Relaxed structures: La5Ga2Sn

One point defect at a time was put into La5Ga2Sn: Ga-on-La antisite (14-fold site); La vacancy (6-fold site); Sn-on-La antisite (6-fold site). The perfect cell has 32 atoms. Its lattice was held, and the atoms relaxed.

A neutral Ga-on-La antisite (14-fold site) in La5Ga2Sn (I4/mcm), 32-atom cell, relaxed in r2SCAN:
{"group": "P4/m", "cell": {"a": 8.562, "c": 13.598}, "sites": [["Ga", "1a", 0, 0, 0], ["Ga", "4j", 0.1248, 0.5989, 0], ["Ga", "4k", 0.1263, 0.3723, 0.5], ["La", "1b", 0, 0, 0.5], ["La", "1c", 0.5, 0.5, 0], ["La", "1d", 0.5, 0.5, 0.5], ["La", "8l", 0.1671, 0.3111, 0.1412], ["La", "8l", 0.1692, 0.6659, 0.3531], ["Sn", "2g", 0, 0, 0.2514], ["Sn", "2h", 0.5, 0.5, 0.2475]]}

A neutral Ga-on-La antisite (14-fold site) in La5Ga2Sn (I4/mcm), 32-atom cell, relaxed in PBEsol:
{"group": "P4/m", "cell": {"a": 8.285, "c": 13.662}, "sites": [["Ga", "1a", 0, 0, 0], ["Ga", "4j", 0.1239, 0.605, 0], ["Ga", "4k", 0.1199, 0.3794, 0.5], ["La", "1b", 0, 0, 0.5], ["La", "1c", 0.5, 0.5, 0], ["La", "1d", 0.5, 0.5, 0.5], ["La", "8l", 0.1678, 0.3134, 0.1428], ["La", "8l", 0.1725, 0.6693, 0.3499], ["Sn", "2g", 0, 0, 0.2523], ["Sn", "2h", 0.5, 0.5, 0.2459]]}

A neutral La vacancy (6-fold site) in La5Ga2Sn (I4/mcm), 32-atom cell, relaxed in r2SCAN:
31
Lattice="0 8.5623 0 8.5623 0 0 0 0 -13.5976" pbc="T T T"
Ga 5.293 1.012 -13.562
Ga 3.373 7.654 -13.524
La 3.789 4.591 -13.29
La 0.31 8.07 -13.29
La 7.087 2.806 -11.698
La 2.81 1.538 -11.602
La 5.819 7.092 -11.602
Sn 8.525 0.124 -10.116
Sn 4.405 4.244 -10.116
La 2.707 6.988 -9.125
La 5.763 1.482 -8.755
La 1.487 2.879 -8.829
La 7.16 5.768 -8.829
Ga 3.197 1.009 -6.938
Ga 1.095 5.376 -6.879
Ga 5.29 7.478 -6.938
Ga 7.539 3.258 -6.808
La 0.081 0.012 -6.685
La 4.293 4.362 -6.685
La 5.677 1.396 -4.911
La 1.473 2.83 -4.866
La 7.111 5.754 -4.866
La 2.837 7.118 -4.86
Sn 8.56 0.016 -3.318
Sn 4.297 4.279 -3.318
La 1.451 5.732 -2.136
La 2.801 1.502 -1.975
La 5.783 7.082 -1.975
La 7.023 2.742 -1.937
Ga 0.957 3.244 -0.071
Ga 7.526 5.238 -0.071

A neutral La vacancy (6-fold site) in La5Ga2Sn (I4/mcm), 32-atom cell, relaxed in PBEsol:
31
Lattice="0 8.2854 0 8.2854 0 0 0 0 -13.6621" pbc="T T T"
Ga 5.142 0.999 -13.632
Ga 3.258 7.4 -13.644
La 3.679 4.397 -13.33
La 0.255 7.822 -13.33
La 2.693 1.489 -11.687
La 6.855 2.713 -11.704
La 5.632 6.836 -11.687
Sn 8.266 0.102 -10.163
Sn 4.244 4.123 -10.163
La 2.647 6.789 -9.164
La 1.471 2.767 -8.897
La 6.91 5.614 -8.897
La 5.6 1.457 -8.846
Ga 3.134 0.947 -6.976
Ga 5.09 7.277 -6.976
Ga 7.334 3.192 -6.861
Ga 1.034 5.176 -6.886
La 0.067 0.017 -6.684
La 4.16 4.21 -6.684
La 5.524 1.381 -4.909
La 1.46 2.717 -4.852
La 6.86 5.602 -4.852
La 2.744 6.887 -4.828
Sn 0.007 0.015 -3.338
Sn 4.158 4.149 -3.338
La 1.411 5.553 -2.119
La 2.704 1.452 -2.005
La 6.781 2.638 -1.991
La 5.594 6.847 -2.005
Ga 0.889 3.108 -0.083
Ga 7.251 5.031 -0.083

A neutral Sn-on-La antisite (6-fold site) in La5Ga2Sn (I4/mcm), 32-atom cell, relaxed in r2SCAN:
32
Lattice="0 8.5623 0 8.5623 0 0 0 0 -13.5976" pbc="T T T"
Ga 3.438 7.72 -13.471
La 3.778 4.668 -13.224
La 0.387 8.059 -13.224
La 2.774 1.688 -11.665
La 6.993 2.711 -11.702
La 5.969 7.055 -11.665
Sn 0.773 5.054 -11.594
Sn 8.55 0.238 -10.087
Sn 4.519 4.269 -10.087
La 2.696 6.977 -9.271
La 1.526 3 -8.844
La 7.282 5.807 -8.844
La 5.743 1.462 -8.729
Ga 3.227 1.015 -6.897
Ga 5.296 7.508 -6.897
Ga 1.138 5.419 -6.833
La 0.168 0.097 -6.703
Ga 7.58 3.299 -6.75
La 4.378 4.449 -6.703
La 5.701 1.42 -4.923
La 1.532 2.848 -4.827
La 7.129 5.813 -4.827
La 2.842 7.123 -4.811
Sn 0.033 0.012 -3.312
Sn 4.293 4.314 -3.312
La 2.81 1.533 -1.957
La 6.994 2.713 -2.025
La 1.448 5.73 -2.045
La 5.814 7.092 -1.957
Ga 0.886 3.163 -0.183
Ga 7.444 5.167 -0.183
Ga 5.293 1.011 -0.014

A neutral Sn-on-La antisite (6-fold site) in La5Ga2Sn (I4/mcm), 32-atom cell, relaxed in PBEsol:
32
Lattice="0 8.2854 0 8.2854 0 0 0 0 -13.6621" pbc="T T T"
Ga 3.296 7.438 -13.558
La 3.698 4.439 -13.281
La 0.296 7.841 -13.281
La 2.644 1.66 -11.737
La 6.757 2.614 -11.702
La 5.802 6.787 -11.737
Sn 0.78 4.923 -11.639
Sn 0.011 0.209 -10.131
Sn 4.351 4.154 -10.131
La 2.662 6.805 -9.332
La 1.507 2.886 -8.917
La 7.029 5.65 -8.917
La 5.595 1.452 -8.812
Ga 3.176 0.966 -6.925
Ga 1.047 5.189 -6.851
Ga 5.109 7.318 -6.925
Ga 7.364 3.222 -6.826
La 0.209 0.054 -6.737
La 4.196 4.352 -6.737
La 5.575 1.432 -4.923
La 1.483 2.742 -4.803
La 6.885 5.626 -4.803
La 2.723 6.865 -4.79
Sn 0.02 0.011 -3.342
Sn 4.154 4.163 -3.342
La 2.717 1.444 -1.996
La 6.747 2.605 -2.03
La 1.435 5.578 -2.016
La 5.586 6.86 -1.996
Ga 0.832 3.038 -0.186
Ga 7.18 4.975 -0.186
Ga 5.128 0.985 -0.002
